Crystal record: Li2AuCl (Fm-3m)

This crystal was derived from Cs2AuCl (Fm-3m) by replacing Cs by Li.

We optimised the atoms and lattice with plane-wave HSE06 in VASP, keeping the symmetry. For comparison we relaxed it with r2SCAN (VASP), the machine-learned potential PET-OMat-S and rSCAN (GPAW).

Computing times, on virtual CPUs of a shared Intel Xeon server
Method | k-points | One run
HSE06 (VASP) | 5×5×5 | not given
r2SCAN (VASP) | 8×8×8 | not given
rSCAN (GPAW) | 8×8×8 | 58 s on 2 CPUs
HSEsol (VASP) | 3×3×3 | not given
PET-OMat-S | n/a | under 1 s on 1 CPU
One run is the wall time to compute the 4-atom cell from scratch, at fixed geometry with those k-points, plus any analysis of its bands, orbitals and charges, which differs between methods. Semilocal runs correct the energies, forces and stresses of HSE06 (VASP) and HSEsol (VASP) for a coarse k-mesh, and a single run's time leaves them out.

A machine-learned potential finds that this structure, once disturbed, distorts and gains at least 238 meV per atom.

data_Li2AuCl
_symmetry_space_group_name_H-M 'Fm-3m'
_symmetry_Int_Tables_number 225
_cell_length_a 6.662
_cell_length_b 6.662
_cell_length_c 6.662
_cell_angle_alpha 90
_cell_angle_beta 90
_cell_angle_gamma 90
loop_
_atom_site_label
_atom_site_fract_x
_atom_site_fract_y
_atom_site_fract_z
Cl1 0 0 0.5
Li1 0.25 0.25 0.25
Au1 0 0 0

At 0 K, PBEsol in the program Quantum ESPRESSO finds it unstable against strain, though LDA in the program GPAW finds no imaginary vibration at the zone centre.

Property | HSE06 | r2SCAN | PET-OMat-S | rSCAN
Band gap (eV) | 1.28 | 1.27 | n/a | 1.22
Formation energy (eV/atom) | −0.767 | −0.879 | −0.868 | −0.865
Volume per atom (Å³) | 18.48 | 18.11 | 18.52 | 18.46
Harmonic-mean electron mass (m_e) | n/a | 0.258 | n/a | n/a
Harmonic-mean hole mass (m_e) | n/a | 0.29 | n/a | n/a
Highest TO phonon at Γ (cm⁻¹) | n/a | n/a | 212 | n/a

In HSE06 the gap is direct. LDA in the program GPAW disagrees on the band gap, giving 0.54 eV. Local-orbital PBEsol in the program SIESTA disagrees on the band gap, giving 0.61 eV.